Relaxed structures: SrZnO2

Biaxial strain was applied to SrZnO2 in the (10-10) plane. Positive strain is tensile. Indices refer to the conventional cell of the ordered crystal (R-3m). The atoms and the rest of the lattice relaxed, so that the only stress is the imposed one.

SrZnO2 (R-3m), relaxed in PBEsol (VASP):
{"group": "R-3m", "cell": {"a": 3.8, "c": 17.829}, "sites": [["O", "6c", 0, 0, 0.4019], ["Sr", "3a", 0, 0, 0], ["Zn", "3b", 0, 0, 0.5]]}

SrZnO2 (R-3m), relaxed in vdW-DF2 (SIESTA):
{"group": "R-3m", "cell": {"a": 3.904, "c": 18.345}, "sites": [["O", "6c", 0, 0, 0.4018], ["Sr", "3a", 0, 0, 0], ["Zn", "3b", 0, 0, 0.5]]}

SrZnO2 (R-3m), -2% biaxial strain in the (10-10) plane, relaxed in HSE06 (VASP):
{"group": "C2/m", "cell": {"a": 6.759, "b": 3.751, "c": 6.412, "beta": 113.51}, "sites": [["O", "4i", 0.0913, 0.5, 0.7955], ["Sr", "2a", 0, 0, 0], ["Zn", "2d", 0, 0.5, 0.5]]}

SrZnO2 (R-3m), -2% biaxial strain in the (10-10) plane, relaxed in PBEsol (VASP):
{"group": "C2/m", "cell": {"a": 6.724, "b": 3.724, "c": 6.311, "beta": 112.7}, "sites": [["O", "4i", 0.0971, 0.5, 0.7984], ["Sr", "2a", 0, 0, 0], ["Zn", "2d", 0, 0.5, 0.5]]}

SrZnO2 (R-3m), -2% biaxial strain in the (10-10) plane, relaxed in r2SCAN (VASP):
{"group": "C2/m", "cell": {"a": 6.75, "b": 3.74, "c": 6.409, "beta": 113.73}, "sites": [["O", "4i", 0.0914, 0.5, 0.796], ["Sr", "2a", 0, 0, 0], ["Zn", "2d", 0, 0.5, 0.5]]}

SrZnO2 (R-3m), -2% biaxial strain in the (10-10) plane, relaxed in vdW-DF2 (SIESTA):
{"group": "C2/m", "cell": {"a": 6.9, "b": 3.826, "c": 6.495, "beta": 112.75}, "sites": [["O", "4i", 0.0963, 0.5, 0.7982], ["Sr", "2a", 0, 0, 0], ["Zn", "2d", 0, 0.5, 0.5]]}

SrZnO2 (R-3m), -1% biaxial strain in the (10-10) plane, relaxed in HSE06 (VASP):
{"group": "C2/m", "cell": {"a": 6.694, "b": 3.789, "c": 6.393, "beta": 111.61}, "sites": [["O", "4i", 0.0956, 0.5, 0.794], ["Sr", "2a", 0, 0, 0], ["Zn", "2d", 0, 0.5, 0.5]]}

SrZnO2 (R-3m), -1% biaxial strain in the (10-10) plane, relaxed in PBEsol (VASP):
{"group": "C2/m", "cell": {"a": 6.652, "b": 3.762, "c": 6.322, "beta": 111.48}, "sites": [["O", "4i", 0.0976, 0.5, 0.7964], ["Sr", "2a", 0, 0, 0], ["Zn", "2d", 0, 0.5, 0.5]]}

SrZnO2 (R-3m), -1% biaxial strain in the (10-10) plane, relaxed in r2SCAN (VASP):
{"group": "C2/m", "cell": {"a": 6.683, "b": 3.778, "c": 6.394, "beta": 111.94}, "sites": [["O", "4i", 0.0948, 0.5, 0.7945], ["Sr", "2a", 0, 0, 0], ["Zn", "2d", 0, 0.5, 0.5]]}

SrZnO2 (R-3m), +1% biaxial strain in the (10-10) plane, relaxed in HSE06 (VASP):
{"group": "C2/m", "cell": {"a": 6.565, "b": 3.866, "c": 6.423, "beta": 109.23}, "sites": [["O", "4i", 0.0974, 0.5, 0.79], ["Sr", "2a", 0, 0, 0], ["Zn", "2d", 0, 0.5, 0.5]]}

SrZnO2 (R-3m), +1% biaxial strain in the (10-10) plane, relaxed in PBEsol (VASP):
{"group": "C2/m", "cell": {"a": 6.511, "b": 3.838, "c": 6.366, "beta": 109.46}, "sites": [["O", "4i", 0.0969, 0.5, 0.7923], ["Sr", "2a", 0, 0, 0], ["Zn", "2d", 0, 0.5, 0.5]]}

SrZnO2 (R-3m), +1% biaxial strain in the (10-10) plane, relaxed in r2SCAN (VASP):
{"group": "C2/m", "cell": {"a": 6.538, "b": 3.854, "c": 6.407, "beta": 109.17}, "sites": [["O", "4i", 0.0972, 0.5, 0.7905], ["Sr", "2a", 0, 0, 0], ["Zn", "2d", 0, 0.5, 0.5]]}

SrZnO2 (R-3m), +1% biaxial strain in the (10-10) plane, relaxed in vdW-DF2 (SIESTA):
{"group": "C2/m", "cell": {"a": 6.698, "b": 3.943, "c": 6.539, "beta": 109.17}, "sites": [["O", "4i", 0.0984, 0.5, 0.7926], ["Sr", "2a", 0, 0, 0], ["Zn", "2d", 0, 0.5, 0.5]]}

SrZnO2 (R-3m), +2% biaxial strain in the (10-10) plane, relaxed in HSE06 (VASP):
{"group": "C2/m", "cell": {"a": 6.502, "b": 3.904, "c": 6.452, "beta": 108.35}, "sites": [["O", "4i", 0.0973, 0.5, 0.7881], ["Sr", "2a", 0, 0, 0], ["Zn", "2d", 0, 0.5, 0.5]]}

SrZnO2 (R-3m), +2% biaxial strain in the (10-10) plane, relaxed in PBEsol (VASP):
{"group": "C2/m", "cell": {"a": 6.441, "b": 3.876, "c": 6.384, "beta": 108.3}, "sites": [["O", "4i", 0.0973, 0.5, 0.7903], ["Sr", "2a", 0, 0, 0], ["Zn", "2d", 0, 0.5, 0.5]]}

SrZnO2 (R-3m), +2% biaxial strain in the (10-10) plane, relaxed in r2SCAN (VASP):
{"group": "C2/m", "cell": {"a": 6.469, "b": 3.892, "c": 6.424, "beta": 107.97}, "sites": [["O", "4i", 0.0978, 0.5, 0.7885], ["Sr", "2a", 0, 0, 0], ["Zn", "2d", 0, 0.5, 0.5]]}

SrZnO2 (R-3m), +2% biaxial strain in the (10-10) plane, relaxed in vdW-DF2 (SIESTA):
{"group": "C2/m", "cell": {"a": 6.627, "b": 3.982, "c": 6.571, "beta": 108.36}, "sites": [["O", "4i", 0.0975, 0.5, 0.7908], ["Sr", "2a", 0, 0, 0], ["Zn", "2d", 0, 0.5, 0.5]]}

SrZnO2 (R-3m), +2% biaxial strain in the (10-10) plane, other dimensions held, relaxed in HSE06 (VASP):
{"group": "C2/m", "cell": {"a": 6.629, "b": 3.904, "c": 6.511, "beta": 109.84}, "sites": [["O", "4i", 0.095, 0.5, 0.7886], ["Sr", "2a", 0, 0, 0], ["Zn", "2d", 0, 0.5, 0.5]]}

SrZnO2 (R-3m), +2% biaxial strain in the (10-10) plane, other dimensions held, relaxed in PBEsol (VASP):
{"group": "C2/m", "cell": {"a": 6.581, "b": 3.876, "c": 6.447, "beta": 109.89}, "sites": [["O", "4i", 0.0953, 0.5, 0.7908], ["Sr", "2a", 0, 0, 0], ["Zn", "2d", 0, 0.5, 0.5]]}

SrZnO2 (R-3m), +2% biaxial strain in the (10-10) plane, other dimensions held, relaxed in r2SCAN (VASP):
{"group": "C2/m", "cell": {"a": 6.61, "b": 3.892, "c": 6.497, "beta": 109.82}, "sites": [["O", "4i", 0.0948, 0.5, 0.7891], ["Sr", "2a", 0, 0, 0], ["Zn", "2d", 0, 0.5, 0.5]]}

SrZnO2 (R-3m), +2% biaxial strain in the (10-10) plane, other dimensions held, relaxed in vdW-DF2 (SIESTA):
{"group": "C2/m", "cell": {"a": 6.762, "b": 3.982, "c": 6.632, "beta": 109.87}, "sites": [["O", "4i", 0.0954, 0.5, 0.7914], ["Sr", "2a", 0, 0, 0], ["Zn", "2d", 0, 0.5, 0.5]]}
